Crystal record: MgMoCl6 (R-3)

This crystal was modelled from MgMoF6 (R-3) by replacing F by Cl.

Structure relaxed by PBEsol in our DFT code. Relaxed separately: r2SCAN (our DFT code) and TM (VASP).

Computing times, on virtual CPUs of a shared AMD EPYC server
Method | k-points | One run
PBEsol (our DFT code) | 6×6×6 | 44 s on 1 CPU
r2SCAN (our DFT code) | 6×6×6 | 40 s on 1 CPU
TM (VASP) | 6×6×6 | not given
HSE06 (our DFT code) | 5×5×5 | 67 s on 4 CPUs
PBEsol+DMFT (w2dynamics) | 8×8×8 | not given
One run is the wall time to compute the 8-atom cell from scratch, at fixed geometry with those k-points, plus any analysis of its bands, orbitals and charges, which differs between methods. DMFT's k-points and times are for primitive cells, which can have fewer atoms, and one run covers its bands and all the iterations of its loop.

An atom moved by 0.9 Å as the cell relaxed, so its bonds may not be those that it was built with. PBEsol often misses the gap of magnetic compounds like this one. TM is Tao and Mo's meta-GGA, which comes from an expansion of the density matrix. The density of states is a broadened average over interpolated bands, and can be 20% or more from the value at the Fermi level itself. Bulk MgMoCl6 was computed with parallel spins. At its relaxed geometry under PBEsol, the lower of two antiparallel starts ends about 55 meV per magnetic atom higher, and no other order was tried.

The crystal is trigonal (R-3). Its primitive cell in fractional coordinates:
a, b, c = 6.536, 6.536, 6.536 Å; α, β, γ = 55.6°, 55.6°, 55.6°
Cl 0.0999 0.4176 0.7371
Cl 0.9001 0.5824 0.2629
Cl 0.4176 0.7371 0.0999
Cl 0.5824 0.2629 0.9001
Cl 0.7371 0.0999 0.4176
Cl 0.2629 0.9001 0.5824
Mg 0 0 0
Mo 0.5 0.5 0.5

Property | Method and value
Formation energy (eV/atom) | PBEsol gives −1.230, r2SCAN gives −1.448, TM gives −1.308
Spin moment per atom (μB) | PBEsol gives 0.25, r2SCAN gives 0.25, TM gives 0.25
Volume per atom (Å³) | PBEsol gives 22.16, r2SCAN gives 22.91, TM gives 22.02
Bulk modulus (GPa) | PBEsol gives 28, r2SCAN gives 30
Density of states at E_F (states/eV per atom) | PBEsol gives 0.56, r2SCAN gives 0.26, TM gives 0.39

It has no band gap in PBEsol, and the states at the Fermi level are mainly Mo d and Cl p. Dynamical mean-field theory (PBEsol+DMFT in w2dynamics; U = 3.7 eV and J = 0.53 eV on Mo d; a static U of 4 eV on Cl p) describes the paramagnet at 600 K. Such results depend on U and J, and some true Mott insulators stay metals. The paramagnet is a metal whose quasiparticles are damped, so its mass enhancement is rough. It has a mass enhancement of 3.8 and unscreened d moments of up to 1.8 μB.

At 0 K, PBEsol finds no imaginary vibration at the zone centre.